Crystal record: Co4Pt5Ni (P4/mmm)

The starting structure is a calculated one from the Alexandria database (agm006111690).

The geometry is from r2SCAN (our DFT code, 500 eV cutoff) under symmetry constraints. Single-point runs followed with the hybrid HSE06 (our DFT code). Values from PBEsol (our DFT code) and the machine-learned potential MACE-MPA-0 follow a separate relaxation.

Computing times, on virtual CPUs of a shared AMD EPYC server
Method | k-points | One run
r2SCAN (our DFT code) | 12×12×2 | 81 s on 2 CPUs
r2SCAN (VASP) | 12×12×2 | not given
PBEsol (our DFT code) | 12×12×2 | 1.7 min on 1 CPU
r2SCAN (our DFT code, second run) | 12×12×2 | 82 s on 1 CPU
HSE06 (our DFT code) | 11×11×2 | 44 s on 12 CPUs
MACE-MPA-0 | n/a | under 1 s on 1 CPU
PBEsol+DMFT (w2dynamics) | 14×14×2 | not given
One run is the wall time to compute the 10-atom cell from scratch, at fixed geometry with those k-points, plus any analysis of its bands, orbitals and charges, which differs between methods. DMFT's k-points and times are for primitive cells, which can have fewer atoms, and one run covers its bands and all the iterations of its loop.

r2SCAN tends to overstate a metal's moments. HSE06 tends to make a metal's bands too wide and its moments too large, so a GGA is often nearer to measurement. The density of states is a broadened average over interpolated bands, and can be 20% or more from the value at the Fermi level itself. Bulk Co4Pt5Ni was computed with parallel spins. At its relaxed geometry under PBEsol, the lower of two antiparallel starts ends within 15 meV per magnetic atom, so the true order is left open.

Property | r2SCAN | HSE06 | PBEsol | MACE-MPA-0
Formation energy (eV/atom) | −0.147 | n/a | −0.078 | −0.092
Spin moment per atom (μB) | 1.11 | 1.17 | 1.00 | n/a
Volume per atom (Å³) | 13.29 | n/a | 12.94 | 13.51
Bulk modulus (GPa) | n/a | n/a | 253 | 231
Density of states at E_F (states/eV per atom) | 0.85 | 0.41 | 1.10 | n/a
Shear modulus (GPa) | n/a | n/a | 125 | 103

It has no band gap in r2SCAN, and the states at the Fermi level are mainly Co d and Pt d. It has none in HSE06 either. The force field EAM disagrees on the shear modulus, giving 64 GPa. Dynamical mean-field theory (PBEsol+DMFT in w2dynamics; U = 7.3 eV and J = 0.88 eV on Co d; U = 8.5 eV and J = 0.93 eV on Ni d) describes the paramagnet at 600 K. Such results depend on U and J. The paramagnet is a metal whose quasiparticles are damped, so its mass enhancement is rough. It has a mass enhancement of 3.0 and unscreened d moments of up to 1.4 μB.

At 0 K, PBEsol finds no imaginary vibration at the zone centre.

The crystal is tetragonal (P4/mmm). Its primitive cell in fractional coordinates:
a, b, c = 2.683, 2.683, 18.457 Å; α, β, γ = 90°, 90°, 90°
Co 0 0 0.198
Co 0 0 0.802
Co 0 0 0.3993
Co 0 0 0.6007
Ni 0 0 0
Pt 0.5 0.5 0.5
Pt 0.5 0.5 0.0994
Pt 0.5 0.5 0.9006
Pt 0.5 0.5 0.2988
Pt 0.5 0.5 0.7012